Crystal record: Pb3Ge2Se2Te3 (Imm2)

This crystal was derived from Pb3Sn2Se2Te3 (Imm2; itself made from PbTe by substitution) by replacing Sn by Ge.

Method
r2SCAN: meta-GGA DFT (our DFT code), gave the structure
HSE06: hybrid DFT (VASP), at the r2SCAN geometry
PBEsol: plane-wave DFT (our DFT code), relaxed for itself

Computing times, on virtual CPUs of a shared Intel Xeon server
Method | k-points | One run
r2SCAN (our DFT code) | 6×6×6 | 5 min on 4 CPUs
PBEsol (our DFT code) | 6×6×6 | 2.9 min on 2 CPUs
mTASK (VASP) | 6×6×6 | not given
r2SCAN+rVV10 (our DFT code) | 6×6×6 | 3.2 min on 2 CPUs
TPSSh (VASP) | 4×4×4 | not given
HSE06 (VASP) | 4×4×4 | not given
One run is the wall time to compute the 10-atom cell from scratch, at fixed geometry with those k-points, plus any analysis of its bands, orbitals and charges, which differs between methods.

A machine-learned potential finds that this structure, once disturbed, distorts and gains at least 19 meV per atom. Spin-orbit coupling is left out of the properties listed below, though the crystal holds Pb and Te.

Structure
The crystal is orthorhombic (Imm2). Its primitive cell in fractional coordinates:
a, b, c = 4.309, 6.22, 12.021 Å; α, β, γ = 104.99°, 100.32°, 90°
Se 0.0013 0.0013 0.0026
Se 0.595 0.595 0.1899
Ge 0.8048 0.3048 0.6097
Ge 0.603 0.103 0.2061
Te 0.1842 0.1842 0.3684
Te 0.7986 0.7986 0.5972
Te 0.3842 0.3842 0.7684
Pb 0.2025 0.7025 0.4051
Pb 0.4149 0.9149 0.8297
Pb 0.0115 0.5115 0.023

Properties
Band gap (eV): r2SCAN gives 0.64, HSE06 gives 0.84, PBEsol gives 0.18
Formation energy (eV/atom): r2SCAN gives −0.329, PBEsol gives −0.278
Volume per atom (Å³): r2SCAN gives 30.58, PBEsol gives 28.71
Harmonic-mean electron mass (m_e): r2SCAN gives 0.169
Highest TO phonon at Γ (cm⁻¹): r2SCAN gives 170, PBEsol gives 158

In r2SCAN the gap is nearly direct; the valence edge is mainly Te p and Se p; the conduction edge is mainly Ge p and Pb p.

Stability
The polar vibrations of monochalcogenides of Ge, Sn or Pb are sensitive to the pseudopotential, the basis and, with a narrow gap or none, the k-mesh. Under one functional, two programs can differ on them by tens of cm⁻¹, and even on whether the cell is stable, so a difference between methods needn't come from the functional. At 0 K, r2SCAN finds it unstable, with imaginary vibration at the zone centre (down to 113i cm⁻¹).